Relaxed structures: Ti5Si

In Ti5Si at 5 GPa, every Ti atom was replaced by V, Cr or Hf. Each began in the structure of Ti5Si, and the atoms and the lattice relaxed at 5 GPa within its symmetry.

Ti5Si (Cmmm), at 5 GPa, relaxed in N12 (VASP) (doubtful: it relaxed to a cell whose proportions differ from the given one's by over 8%):
{"group": "Cmmm", "cell": {"a": 3.864, "b": 12.037, "c": 3.876}, "sites": [["Si", "2c", 0, 0.5, 0.5], ["Ti", "2a", 0, 0, 0], ["Ti", "4i", 0, 0.3371, 0], ["Ti", "4j", 0, 0.1598, 0.5]]}

V5Si (Cmmm), at 5 GPa, relaxed in r2SCAN (VASP):
{"group": "Cmmm", "cell": {"a": 4.039, "b": 12.212, "c": 3.102}, "sites": [["Si", "2c", 0, 0.5, 0.5], ["V", "2a", 0, 0, 0], ["V", "4i", 0, 0.3301, 0], ["V", "4j", 0, 0.1594, 0.5]]}

V5Si (Cmmm), at 5 GPa, relaxed in PBEsol (VASP):
{"group": "Cmmm", "cell": {"a": 4.024, "b": 12.142, "c": 3.064}, "sites": [["Si", "2c", 0, 0.5, 0.5], ["V", "2a", 0, 0, 0], ["V", "4i", 0, 0.3292, 0], ["V", "4j", 0, 0.16, 0.5]]}

V5Si (Cmmm), at 5 GPa, relaxed in N12 (VASP):
{"group": "Cmmm", "cell": {"a": 4.035, "b": 12.158, "c": 3.062}, "sites": [["Si", "2c", 0, 0.5, 0.5], ["V", "2a", 0, 0, 0], ["V", "4i", 0, 0.3296, 0], ["V", "4j", 0, 0.1596, 0.5]]}

Cr5Si (Cmmm), at 5 GPa, spin-polarized, relaxed in r2SCAN (VASP) (doubtful):
{"group": "Cmmm", "cell": {"a": 4.007, "b": 12.059, "c": 2.921}, "sites": [["Cr", "2a", 0, 0, 0], ["Cr", "4i", 0, 0.332, 0], ["Cr", "4j", 0, 0.1635, 0.5], ["Si", "2c", 0, 0.5, 0.5]]}

Cr5Si (Cmmm), at 5 GPa, spin-polarized, relaxed in PBEsol (VASP) (doubtful):
{"group": "Cmmm", "cell": {"a": 3.925, "b": 11.795, "c": 2.867}, "sites": [["Cr", "2a", 0, 0, 0], ["Cr", "4i", 0, 0.3304, 0], ["Cr", "4j", 0, 0.1635, 0.5], ["Si", "2c", 0, 0.5, 0.5]]}

Cr5Si (Cmmm), at 5 GPa, spin-polarized, relaxed in N12 (VASP):
{"group": "Cmmm", "cell": {"a": 3.936, "b": 11.817, "c": 2.87}, "sites": [["Cr", "2a", 0, 0, 0], ["Cr", "4i", 0, 0.3298, 0], ["Cr", "4j", 0, 0.1632, 0.5], ["Si", "2c", 0, 0.5, 0.5]]}

Hf5Si (Cmmm), at 5 GPa, relaxed in r2SCAN (VASP):
{"group": "Cmmm", "cell": {"a": 4.204, "b": 13.583, "c": 4.091}, "sites": [["Hf", "2a", 0, 0, 0], ["Hf", "4i", 0, 0.34, 0], ["Hf", "4j", 0, 0.1662, 0.5], ["Si", "2c", 0, 0.5, 0.5]]}

Hf5Si (Cmmm), at 5 GPa, relaxed in PBEsol (VASP) (doubtful: it relaxed to a cell whose proportions differ from the given one's by over 8%):
{"group": "Cmmm", "cell": {"a": 4.175, "b": 12.88, "c": 4.209}, "sites": [["Hf", "2a", 0, 0, 0], ["Hf", "4i", 0, 0.3383, 0], ["Hf", "4j", 0, 0.1591, 0.5], ["Si", "2c", 0, 0.5, 0.5]]}
